Relaxed structures: AuGeAs2

Hydrostatic pressure was applied to AuGeAs2. The atoms and the lattice relaxed at each pressure.

AuGeAs2 (C2/m), relaxed in AM05 (VASP):
{"group": "C2/m", "cell": {"a": 11.206, "b": 3.689, "c": 4.006, "beta": 109.3}, "sites": [["As", "4i", 0.2393, 0, 0.1958], ["Au", "2a", 0, 0, 0], ["Ge", "2d", 0, 0.5, 0.5]]}

AuGeAs2 (C2/m), relaxed in r2SCAN-L (VASP):
{"group": "C2/m", "cell": {"a": 11.414, "b": 3.662, "c": 4.213, "beta": 110.11}, "sites": [["As", "4i", 0.2403, 0, 0.1854], ["Au", "2a", 0, 0, 0], ["Ge", "2d", 0, 0.5, 0.5]]}

AuGeAs2 (C2/m), relaxed in HISS+SOC (our DFT code):
{"group": "C2/m", "cell": {"a": 11.187, "b": 3.624, "c": 4.194, "beta": 109.6}, "sites": [["As", "4i", 0.2371, 0, 0.1789], ["Au", "2a", 0, 0, 0], ["Ge", "2d", 0, 0.5, 0.5]]}

AuGeAs2 (C2/m), relaxed in BLYP (SIESTA):
{"group": "C2/m", "cell": {"a": 11.771, "b": 3.792, "c": 4.391, "beta": 109.97}, "sites": [["As", "4i", 0.2394, 0, 0.18], ["Au", "2a", 0, 0, 0], ["Ge", "2d", 0, 0.5, 0.5]]}

AuGeAs2 (C2/m), at 5 GPa, relaxed in r2SCAN (our DFT code):
{"group": "C2/m", "cell": {"a": 11.155, "b": 3.622, "c": 3.998, "beta": 109.81}, "sites": [["As", "4i", 0.2412, 0, 0.1957], ["Au", "2a", 0, 0, 0], ["Ge", "2d", 0, 0.5, 0.5]]}

AuGeAs2 (C2/m), at 5 GPa, relaxed in PBEsol (our DFT code):
{"group": "C2/m", "cell": {"a": 11.074, "b": 3.638, "c": 3.893, "beta": 109.44}, "sites": [["As", "4i", 0.2411, 0, 0.2045], ["Au", "2a", 0, 0, 0], ["Ge", "2d", 0, 0.5, 0.5]]}

AuGeAs2 (C2/m), at 5 GPa, relaxed in AM05 (VASP):
{"group": "C2/m", "cell": {"a": 11.065, "b": 3.634, "c": 3.895, "beta": 109.45}, "sites": [["As", "4i", 0.2409, 0, 0.2048], ["Au", "2a", 0, 0, 0], ["Ge", "2d", 0, 0.5, 0.5]]}

AuGeAs2 (C2/m), at 5 GPa, relaxed in r2SCAN+SOC (our DFT code):
{"group": "C2/m", "cell": {"a": 11.111, "b": 3.628, "c": 3.983, "beta": 109.44}, "sites": [["As", "4i", 0.2403, 0, 0.1954], ["Au", "2a", 0, 0, 0], ["Ge", "2d", 0, 0.5, 0.5]]}

AuGeAs2 (C2/m), at 5 GPa, relaxed in r2SCAN-L (VASP):
{"group": "C2/m", "cell": {"a": 11.256, "b": 3.616, "c": 4.067, "beta": 110.14}, "sites": [["As", "4i", 0.242, 0, 0.1945], ["Au", "2a", 0, 0, 0], ["Ge", "2d", 0, 0.5, 0.5]]}

AuGeAs2 (C2/m), at 5 GPa, relaxed in HSE06 (our DFT code):
{"group": "C2/m", "cell": {"a": 11.109, "b": 3.598, "c": 4.029, "beta": 109.62}, "sites": [["As", "4i", 0.24, 0, 0.1928], ["Au", "2a", 0, 0, 0], ["Ge", "2d", 0, 0.5, 0.5]]}

AuGeAs2 (C2/m), at 5 GPa, relaxed in HISS+SOC (our DFT code):
{"group": "C2/m", "cell": {"a": 11.037, "b": 3.578, "c": 4.049, "beta": 109.4}, "sites": [["As", "4i", 0.2384, 0, 0.1872], ["Au", "2a", 0, 0, 0], ["Ge", "2d", 0, 0.5, 0.5]]}

AuGeAs2 (C2/m), at 5 GPa, relaxed in BLYP (SIESTA):
{"group": "C2/m", "cell": {"a": 11.589, "b": 3.712, "c": 4.196, "beta": 110.26}, "sites": [["As", "4i", 0.2417, 0, 0.1921], ["Au", "2a", 0, 0, 0], ["Ge", "2d", 0, 0.5, 0.5]]}

AuGeAs2 (C2/m), at 10 GPa, relaxed in r2SCAN (our DFT code):
{"group": "C2/m", "cell": {"a": 11.042, "b": 3.581, "c": 3.902, "beta": 110.09}, "sites": [["As", "4i", 0.2428, 0, 0.2035], ["Au", "2a", 0, 0, 0], ["Ge", "2d", 0, 0.5, 0.5]]}

AuGeAs2 (C2/m), at 10 GPa, relaxed in PBEsol (our DFT code):
{"group": "C2/m", "cell": {"a": 10.972, "b": 3.589, "c": 3.82, "beta": 109.83}, "sites": [["As", "4i", 0.2427, 0, 0.2118], ["Au", "2a", 0, 0, 0], ["Ge", "2d", 0, 0.5, 0.5]]}

AuGeAs2 (C2/m), at 10 GPa, relaxed in AM05 (VASP):
{"group": "C2/m", "cell": {"a": 10.965, "b": 3.586, "c": 3.819, "beta": 109.82}, "sites": [["As", "4i", 0.2425, 0, 0.2123], ["Au", "2a", 0, 0, 0], ["Ge", "2d", 0, 0.5, 0.5]]}

AuGeAs2 (C2/m), at 10 GPa, relaxed in r2SCAN+SOC (our DFT code):
{"group": "C2/m", "cell": {"a": 11.005, "b": 3.588, "c": 3.887, "beta": 109.73}, "sites": [["As", "4i", 0.2419, 0, 0.2029], ["Au", "2a", 0, 0, 0], ["Ge", "2d", 0, 0.5, 0.5]]}

AuGeAs2 (C2/m), at 10 GPa, relaxed in r2SCAN-L (VASP):
{"group": "C2/m", "cell": {"a": 11.128, "b": 3.581, "c": 3.95, "beta": 110.38}, "sites": [["As", "4i", 0.2436, 0, 0.2026], ["Au", "2a", 0, 0, 0], ["Ge", "2d", 0, 0.5, 0.5]]}

AuGeAs2 (C2/m), at 10 GPa, relaxed in HSE06 (our DFT code):
{"group": "C2/m", "cell": {"a": 11.004, "b": 3.551, "c": 3.935, "beta": 109.87}, "sites": [["As", "4i", 0.2416, 0, 0.1999], ["Au", "2a", 0, 0, 0], ["Ge", "2d", 0, 0.5, 0.5]]}

AuGeAs2 (C2/m), at 10 GPa, relaxed in HISS+SOC (our DFT code):
{"group": "C2/m", "cell": {"a": 10.922, "b": 3.533, "c": 3.954, "beta": 109.46}, "sites": [["As", "4i", 0.2399, 0, 0.1939], ["Au", "2a", 0, 0, 0], ["Ge", "2d", 0, 0.5, 0.5]]}

AuGeAs2 (C2/m), at 10 GPa, relaxed in BLYP (SIESTA):
{"group": "C2/m", "cell": {"a": 11.428, "b": 3.66, "c": 4.069, "beta": 110.35}, "sites": [["As", "4i", 0.2431, 0, 0.2004], ["Au", "2a", 0, 0, 0], ["Ge", "2d", 0, 0.5, 0.5]]}

AuGeAs2 (C2/m), at 20 GPa, relaxed in r2SCAN (our DFT code):
{"group": "C2/m", "cell": {"a": 10.841, "b": 3.515, "c": 3.771, "beta": 110.24}, "sites": [["As", "4i", 0.2455, 0, 0.2755], ["Au", "2a", 0, 0, 0], ["Ge", "2d", 0, 0.5, 0.5]]}

AuGeAs2 (C2/m), at 20 GPa, relaxed in PBEsol (our DFT code):
{"group": "C2/m", "cell": {"a": 10.791, "b": 3.387, "c": 3.837, "beta": 110.36}, "sites": [["As", "4i", 0.2456, 0, 0.2645], ["Au", "2a", 0, 0, 0], ["Ge", "2d", 0, 0.5, 0.5]]}

AuGeAs2 (C2/m), at 20 GPa, relaxed in AM05 (VASP):
{"group": "C2/m", "cell": {"a": 10.788, "b": 3.354, "c": 3.865, "beta": 110.53}, "sites": [["As", "4i", 0.2454, 0, 0.2619], ["Au", "2a", 0, 0, 0], ["Ge", "2d", 0, 0.5, 0.5]]}

AuGeAs2 (C2/m), at 20 GPa, relaxed in r2SCAN+SOC (our DFT code):
{"group": "C2/m", "cell": {"a": 10.83, "b": 3.519, "c": 3.758, "beta": 110.29}, "sites": [["As", "4i", 0.2448, 0, 0.2154], ["Au", "2a", 0, 0, 0], ["Ge", "2d", 0, 0.5, 0.5]]}

AuGeAs2 (C2/m), at 20 GPa, relaxed in r2SCAN-L (VASP):
{"group": "C2/m", "cell": {"a": 10.887, "b": 3.506, "c": 3.813, "beta": 110.21}, "sites": [["As", "4i", 0.2462, 0, 0.2777], ["Au", "2a", 0, 0, 0], ["Ge", "2d", 0, 0.5, 0.5]]}

AuGeAs2 (C2/m), at 20 GPa, relaxed in HSE06 (our DFT code):
{"group": "C2/m", "cell": {"a": 10.845, "b": 3.467, "c": 3.82, "beta": 110.56}, "sites": [["As", "4i", 0.2446, 0, 0.211], ["Au", "2a", 0, 0, 0], ["Ge", "2d", 0, 0.5, 0.5]]}

AuGeAs2 (C2/m), at 20 GPa, relaxed in HISS+SOC (our DFT code):
{"group": "C2/m", "cell": {"a": 10.761, "b": 3.454, "c": 3.83, "beta": 109.89}, "sites": [["As", "4i", 0.2425, 0, 0.2043], ["Au", "2a", 0, 0, 0], ["Ge", "2d", 0, 0.5, 0.5]]}

AuGeAs2 (C2/m), at 20 GPa, relaxed in BLYP (SIESTA):
{"group": "C2/m", "cell": {"a": 11.181, "b": 3.58, "c": 3.911, "beta": 110.47}, "sites": [["As", "4i", 0.2449, 0, 0.2785], ["Au", "2a", 0, 0, 0], ["Ge", "2d", 0, 0.5, 0.5]]}
